Relaxed structures: Ni2OS

In Ni2OS at 10 GPa, every Ni atom was replaced by Mg, Mn, Fe or Cu. Each began in the structure of Ni2OS, and the atoms and the lattice relaxed at 10 GPa within its symmetry.

Ni2OS (P-6m2), at 10 GPa, relaxed in AM05 (VASP):
{"group": "P-6m2", "cell": {"a": 3.046, "c": 5.001}, "sites": [["Ni", "2h", "1/3", "2/3", 0.257], ["O", "1b", 0, 0, 0.5], ["S", "1e", "2/3", "1/3", 0]]}

Mg2OS (P-6m2), at 10 GPa, relaxed in AM05 (VASP):
{"group": "P-6m2", "cell": {"a": 3.189, "c": 5.63}, "sites": [["Mg", "2h", "1/3", "2/3", 0.2767], ["O", "1b", 0, 0, 0.5], ["S", "1e", "2/3", "1/3", 0]]}

Mn2OS (P-6m2), at 10 GPa, spin-polarized, relaxed in PBEsol (GPAW) (doubtful):
{"group": "P-6m2", "cell": {"a": 2.914, "c": 5.503}, "sites": [["Mn", "2h", "1/3", "2/3", 0.2595], ["O", "1b", 0, 0, 0.5], ["S", "1e", "2/3", "1/3", 0]]}

Mn2OS (P-6m2), at 10 GPa, spin-polarized, relaxed in AM05 (VASP):
{"group": "P-6m2", "cell": {"a": 2.899, "c": 5.493}, "sites": [["Mn", "2h", "1/3", "2/3", 0.2604], ["O", "1b", 0, 0, 0.5], ["S", "1e", "2/3", "1/3", 0]]}

Fe2OS (P-6m2), at 10 GPa, spin-polarized, relaxed in PBEsol (GPAW):
{"group": "P-6m2", "cell": {"a": 2.914, "c": 5.317}, "sites": [["Fe", "2h", "1/3", "2/3", 0.2562], ["O", "1b", 0, 0, 0.5], ["S", "1e", "2/3", "1/3", 0]]}

Fe2OS (P-6m2), at 10 GPa, spin-polarized, relaxed in AM05 (VASP):
{"group": "P-6m2", "cell": {"a": 2.902, "c": 5.291}, "sites": [["Fe", "2h", "1/3", "2/3", 0.256], ["O", "1b", 0, 0, 0.5], ["S", "1e", "2/3", "1/3", 0]]}

Cu2OS (P-6m2), at 10 GPa, relaxed in PBEsol (GPAW):
{"group": "P-6m2", "cell": {"a": 3.068, "c": 5.386}, "sites": [["Cu", "2h", "1/3", "2/3", 0.2747], ["O", "1b", 0, 0, 0.5], ["S", "1e", "2/3", "1/3", 0]]}

Cu2OS (P-6m2), at 10 GPa, relaxed in AM05 (VASP):
{"group": "P-6m2", "cell": {"a": 3.062, "c": 5.365}, "sites": [["Cu", "2h", "1/3", "2/3", 0.2741], ["O", "1b", 0, 0, 0.5], ["S", "1e", "2/3", "1/3", 0]]}
